Relaxed structures: Sr4Sc2C

Hydrostatic pressure was applied to Sr4Sc2C. The atoms and the lattice relaxed at each pressure.

Sr4Sc2C (I41/amd), at 1.5 GPa, relaxed in r2SCAN (VASP):
{"group": "I4_1/amd", "origin": 2, "cell": {"a": 5.423, "c": 32.965}, "sites": [["C", "4a", 0, 0.25, 0.875], ["Sc", "8e", 0, 0.25, 0.2768], ["Sr", "8e", 0, 0.25, 0.1313], ["Sr", "8e", 0, 0.25, 0.7957]]}

Sr4Sc2C (I41/amd), at 1.5 GPa, relaxed in PBEsol (VASP):
{"group": "I4_1/amd", "origin": 2, "cell": {"a": 5.357, "c": 31.577}, "sites": [["C", "4a", 0, 0.25, 0.875], ["Sc", "8e", 0, 0.25, 0.2784], ["Sr", "8e", 0, 0.25, 0.1306], ["Sr", "8e", 0, 0.25, 0.7939]]}

Sr4Sc2C (I41/amd), at 3 GPa, relaxed in r2SCAN (VASP):
{"group": "I4_1/amd", "origin": 2, "cell": {"a": 5.406, "c": 31.315}, "sites": [["C", "4a", 0, 0.25, 0.875], ["Sc", "8e", 0, 0.25, 0.2774], ["Sr", "8e", 0, 0.25, 0.1313], ["Sr", "8e", 0, 0.25, 0.7939]]}

Sr4Sc2C (I41/amd), at 3 GPa, relaxed in PBEsol (VASP):
{"group": "I4_1/amd", "origin": 2, "cell": {"a": 5.317, "c": 30.367}, "sites": [["C", "4b", 0, 0.25, 0.375], ["Sc", "8e", 0, 0.25, 0.7799], ["Sr", "8e", 0, 0.25, 0.1198], ["Sr", "8e", 0, 0.25, 0.2923]]}

Sr4Sc2C (I41/amd), at 4.5 GPa, relaxed in r2SCAN (VASP):
{"group": "I4_1/amd", "origin": 2, "cell": {"a": 5.379, "c": 30.068}, "sites": [["C", "4a", 0, 0.25, 0.875], ["Sc", "8e", 0, 0.25, 0.279], ["Sr", "8e", 0, 0.25, 0.1306], ["Sr", "8e", 0, 0.25, 0.7921]]}

Sr4Sc2C (I41/amd), at 4.5 GPa, relaxed in PBEsol (VASP):
{"group": "I4_1/amd", "origin": 2, "cell": {"a": 5.276, "c": 29.44}, "sites": [["C", "4a", 0, 0.25, 0.875], ["Sc", "8e", 0, 0.25, 0.2812], ["Sr", "8e", 0, 0.25, 0.13], ["Sr", "8e", 0, 0.25, 0.7908]]}
